Relaxed structures: VW3Ge2Si6

Biaxial strain was applied to VW3Ge2Si6 in the (100) plane. Positive strain is tensile. Indices refer to the conventional cell of the ordered crystal (Cm). The atoms and the rest of the lattice relaxed, so that the only stress is the imposed one.

VW3Ge2Si6 (Cm), -2% biaxial strain in the (100) plane, relaxed in PBEsol (VASP):
{"group": "Cm", "cell": {"a": 7.965, "b": 4.453, "c": 8.903, "beta": 90.05}, "sites": [["Ge", "2a", 0.1655, 0, 0.7442], ["Ge", "2a", 0.168, 0.5, 0.5], ["Si", "2a", 0.1631, 0, 0.255], ["Si", "2a", 0.1658, 0.5, 0.0001], ["Si", "2a", 0.3324, 0, 0.0028], ["Si", "2a", 0.3362, 0.5, 0.2511], ["Si", "2a", 0.3375, 0.5, 0.7494], ["Si", "2a", 0.3381, 0, 0.4968], ["V", "2a", 0.4988, 0.5, 0.4982], ["W", "2a", 0.498, 0.5, 0.0019], ["W", "2a", 0.4982, 0, 0.7527], ["W", "2a", 0.4985, 0, 0.2478]]}

VW3Ge2Si6 (Cm), -1% biaxial strain in the (100) plane, relaxed in PBEsol (VASP):
{"group": "Cm", "cell": {"a": 7.928, "b": 4.499, "c": 8.994, "beta": 90.05}, "sites": [["Ge", "2a", 0.1653, 0, 0.7443], ["Ge", "2a", 0.1681, 0.5, 0.5], ["Si", "2a", 0.163, 0, 0.2548], ["Si", "2a", 0.1655, 0.5, 0], ["Si", "2a", 0.3327, 0, 0.0029], ["Si", "2a", 0.3362, 0.5, 0.2507], ["Si", "2a", 0.3374, 0.5, 0.7499], ["Si", "2a", 0.3377, 0, 0.4967], ["V", "2a", 0.4991, 0.5, 0.4981], ["W", "2a", 0.498, 0.5, 0.002], ["W", "2a", 0.4984, 0, 0.7528], ["W", "2a", 0.4985, 0, 0.2477]]}

VW3Ge2Si6 (Cm), +1% biaxial strain in the (100) plane, relaxed in PBEsol (VASP):
{"group": "Cm", "cell": {"a": 7.864, "b": 4.59, "c": 9.176, "beta": 90.05}, "sites": [["Ge", "2a", 0.3316, 0, 0.4999], ["Ge", "2a", 0.3351, 0.5, 0.2555], ["Si", "2a", 0.1629, 0, 0.2489], ["Si", "2a", 0.163, 0.5, 0.5036], ["Si", "2a", 0.1637, 0, 0.7502], ["Si", "2a", 0.1668, 0.5, 0.997], ["Si", "2a", 0.3351, 0, 0], ["Si", "2a", 0.337, 0.5, 0.7457], ["V", "2a", 0.0004, 0, 0.5021], ["W", "2a", 0.0011, 0.5, 0.2468], ["W", "2a", 0.0015, 0.5, 0.7525], ["W", "2a", 0.0019, 0, 0.9978]]}

VW3Ge2Si6 (Cm), +2% biaxial strain in the (100) plane, relaxed in PBEsol (VASP):
{"group": "Cm", "cell": {"a": 7.836, "b": 4.635, "c": 9.267, "beta": 90.05}, "sites": [["Ge", "2a", 0.3314, 0, 0.4998], ["Ge", "2a", 0.3353, 0.5, 0.2554], ["Si", "2a", 0.163, 0, 0.2483], ["Si", "2a", 0.1633, 0.5, 0.5038], ["Si", "2a", 0.1637, 0, 0.7507], ["Si", "2a", 0.1666, 0.5, 0.9969], ["Si", "2a", 0.3353, 0, 0], ["Si", "2a", 0.3371, 0.5, 0.7459], ["V", "2a", 0.0002, 0, 0.5023], ["W", "2a", 0.0008, 0.5, 0.2466], ["W", "2a", 0.0014, 0.5, 0.7527], ["W", "2a", 0.0019, 0, 0.9977]]}

VW3Ge2Si6 (Cm), +2% biaxial strain in the (100) plane, other dimensions held, relaxed in PBEsol (VASP):
{"group": "Cm", "cell": {"a": 7.895, "b": 4.635, "c": 9.267, "beta": 90.05}, "sites": [["Ge", "2a", 0.3317, 0, 0.4998], ["Ge", "2a", 0.3353, 0.5, 0.2554], ["Si", "2a", 0.1627, 0, 0.2483], ["Si", "2a", 0.1627, 0.5, 0.5038], ["Si", "2a", 0.1636, 0, 0.7507], ["Si", "2a", 0.1665, 0.5, 0.9969], ["Si", "2a", 0.3355, 0, 0], ["Si", "2a", 0.3373, 0.5, 0.7459], ["V", "2a", 0.0003, 0, 0.5023], ["W", "2a", 0.001, 0.5, 0.2465], ["W", "2a", 0.0015, 0.5, 0.7528], ["W", "2a", 0.002, 0, 0.9976]]}
